Relaxed structures: AsSeCl

In AsSeCl, a fraction x of the Se atoms was replaced by Te. Every composition used one cell of 12 atoms with 4 of these sites, and the atoms and the lattice relaxed.

AsSeCl (started in C2/m), relaxed in optB88-vdW (CP2K):
{"group": "P-1", "cell": {"a": 3.77, "b": 6.536, "c": 6.583, "alpha": 78.57, "beta": 73.37, "gamma": 90.0}, "sites": [["As", "2i", 0.2517, 0.2333, 0.4966], ["Cl", "2i", 0.3853, 0.6438, 0.2295], ["Se", "2i", 0.1251, 0.8687, 0.7502]]}

As2TeSeCl2 (P-1), relaxed in r2SCAN+D3(BJ) (our DFT code):
{"group": "P-1", "cell": {"a": 6.714, "b": 7.411, "c": 7.612, "alpha": 60.99, "beta": 73.06, "gamma": 88.28}, "sites": [["As", "2i", 0.4927, 0.7584, 0.5059], ["As", "2i", 0.4959, 0.7563, 0.9866], ["Cl", "2i", 0.2115, 0.8668, 0.3037], ["Cl", "2i", 0.2426, 0.3724, 0.7569], ["Se", "2i", 0.2719, 0.8925, 0.7407], ["Te", "2i", 0.2413, 0.3889, 0.2393]]}

As2TeSeCl2 (P-1), relaxed in optB88-vdW (CP2K):
{"group": "P-1", "cell": {"a": 6.78, "b": 7.677, "c": 7.684, "alpha": 60.38, "beta": 70.61, "gamma": 87.02}, "sites": [["As", "2i", 0.4945, 0.2361, 0.4974], ["As", "2i", 0.4946, 0.7494, 0.9927], ["Cl", "2i", 0.2271, 0.8845, 0.2665], ["Cl", "2i", 0.2444, 0.3781, 0.7629], ["Se", "2i", 0.261, 0.8867, 0.7532], ["Te", "2i", 0.2266, 0.3818, 0.2619]]}

As4Te3SeCl4 (P1), relaxed in r2SCAN+D3(BJ) (our DFT code):
12
Lattice="-6.9412 -1.9134 0.5027 -0.0044 7.6663 0.0095 2.2958 -3.8409 -6.1868" pbc="T T T"
Se 0.022 -0.005 -4.88
Te 0.227 3.818 -4.879
As -1.629 -1.867 -4.395
As -1.622 1.85 -4.413
Cl -3.705 -0.055 -4.017
Cl -3.624 -3.814 -3.816
Cl -0.915 5.754 -1.792
Cl -0.923 1.939 -1.701
As -2.992 0.013 -1.267
As -3.007 3.828 -1.236
Te -4.863 -1.902 -0.821
Te -4.868 1.912 -0.83

As4Te3SeCl4 (P1), relaxed in HSE06+D3(BJ) (our DFT code):
12
Lattice="-6.7903 -1.8917 0.5659 -0.0028 7.5756 0.0144 2.3116 -3.7989 -6.0819" pbc="T T T"
Se 0.101 -0.01 -4.74
Te 0.297 3.766 -4.746
As -1.55 -1.847 -4.284
As -1.544 1.822 -4.301
Cl -3.615 -0.066 -3.939
Cl -3.53 -3.77 -3.729
Cl -0.854 5.679 -1.684
Cl -0.864 1.928 -1.572
As -2.896 0.015 -1.233
As -2.905 3.78 -1.194
Te -4.762 -1.878 -0.79
Te -4.768 1.89 -0.799

AsTeCl (C2/m), relaxed in rVV10 (our DFT code):
{"group": "C2/m", "cell": {"a": 13.831, "b": 3.969, "c": 6.801, "beta": 115.46}, "sites": [["As", "4i", 0.2411, 0.5, 0.7523], ["Cl", "4i", 0.1176, 0.5, 0.3007], ["Te", "4i", 0.1127, 0, 0.8022]]}

AsTeCl (started in C2/m), relaxed in r2SCAN+D3(BJ) (our DFT code):
{"group": "P-1", "cell": {"a": 3.887, "b": 6.61, "c": 7.213, "alpha": 112.47, "beta": 105.63, "gamma": 90.0}, "sites": [["As", "2i", 0.2564, 0.2477, 0.5128], ["Cl", "2i", 0.383, 0.6956, 0.7658], ["Te", "2i", 0.1198, 0.8102, 0.2396]]}

AsTeCl (started in C2/m), relaxed in HSE06+D3(BJ) (our DFT code):
{"group": "P-1", "cell": {"a": 3.842, "b": 6.426, "c": 7.059, "alpha": 112.53, "beta": 105.78, "gamma": 90.08}, "sites": [["As", "2i", 0.2527, 0.2502, 0.5044], ["Cl", "2i", 0.391, 0.7105, 0.783], ["Te", "2i", 0.12, 0.8047, 0.2407]]}

AsTeCl (started in C2/m), relaxed in optB88-vdW (CP2K):
{"group": "P-1", "cell": {"a": 3.967, "b": 6.768, "c": 7.234, "alpha": 66.87, "beta": 74.09, "gamma": 90.0}, "sites": [["As", "2i", 0.2573, 0.2475, 0.4852], ["Cl", "2i", 0.3804, 0.6941, 0.2392], ["Te", "2i", 0.1154, 0.8071, 0.7695]]}
